Magnetic moments of In3CrMn2O9 (Cmcm)

The starting structure is that of InMnO3 (Cmc21), with the Mn on one of its sites replaced by Cr.

Method
VASP relaxed the atoms and the lattice in PBE+U, with PBE PAW potentials (O, Cr_pv, Mn_pv, In_d), a 520 eV cutoff, Gaussian smearing of 0.05 eV, U = 3.7 eV on Cr d, U = 3.9 eV on Mn d and 5×5×2 k-points along the computed cell's own vectors. r2SCAN was run once at that geometry, with no U, from the same starting spins. Its potential for Cr has the 3p shell in the core. The spins are collinear and spin–orbit coupling is left out, so no moment has an orbital part. An atom's moment is the part within a sphere round it, so the atoms' moments needn't add up to the cell's. In a test, such moments on V to Ni lay typically 0.2 to 0.4 μB from measured ordered moments. In a test, a search of spin orders like the one below ended with antiparallel spins for three in four known antiferromagnets, and with parallel ones for seven in eight ferromagnets.

Computing times, on virtual CPUs of a shared server
Method | k-points | Work | Runs | Total CPU time
PBE+U (VASP) | 5×5×2 | 1 cell of 30 atoms, relaxed | 11 | 9.1 h
r2SCAN (VASP) | 5×5×2 | 1 cell of 30 atoms, fixed geometry | 1 | 2.4 h
A total includes any relaxation, mostly from another method's geometry, and further runs for band edges, spin states, other properties or references, whose cells and meshes can differ.

The PBE+U formation energy is against the pure elements, each relaxed by the same method but with no U on Cr or Mn. It includes the fitted corrections of Wang et al. (2021) that the Materials Project uses: −0.687 eV for each O, −1.999 eV for each Cr and −1.668 eV for each Mn. In a test on known compounds, such values lay typically 0.05 eV per atom from measured enthalpies, and over 0.18 in one case of ten. It doesn't show whether the crystal is stable against other compounds.

Results
Net spin moment of the 30-atom cell: PBE+U gives 22.00 μB, r2SCAN gives 22.00 μB
Formation energy: PBE+U gives −2.014 eV/atom
Volume: PBE+U gives 12.32 Å³ per atom

In PBE+U the state given has parallel spins, and a gap at the computed k-points. Its spins started with sizes of 4 μB on Cr and 5 μB on Mn. The crystal was first relaxed from a start with parallel spins, and two other patterns of signs were then tried at that geometry. The first state is the one given. The nearest other had antiparallel spins that cancel, and lay 126 meV per atom of Cr or Mn above it. An order that wasn't tried may lie lower. The relaxation kept the symmetry of the atoms and their starting spins. Any distortions of under 0.02 Å were then averaged out. The crystal started in the space group Cmc21 and ended in Cmcm.

Structure
The crystal is orthorhombic, Cmcm (No. 63), with a = 10.288 Å, b = 5.935 Å, c = 12.108 Å. These and the sites are of the conventional cell, and the computed one has 30 atoms.

Element | Site | Position | Spin moment in PBE+U (μB) | Spin moment in r2SCAN (μB)
O | 4c | 0, 0.5196, 1/4 | −0.08 | −0.02
O | 8g | 0.1562, 0.0102, 3/4 | −0.08 | −0.02
O | 8f | 0, 0.1679, 0.5841 | −0.02 | 0.00
O | 16h | 0.1673, 0.3339, 0.0857 | −0.04 | −0.01
Cr | 4c | 0, 0.1673, 3/4 | 2.61 | 2.53
Mn | 8g | 0.1670, 0.3336, 1/4 | 4.17 | 4.00
In | 4b | 0, 1/2, 0 | 0.02 | 0.02
In | 8e | 0.1659, 0, 0 | 0.02 | 0.02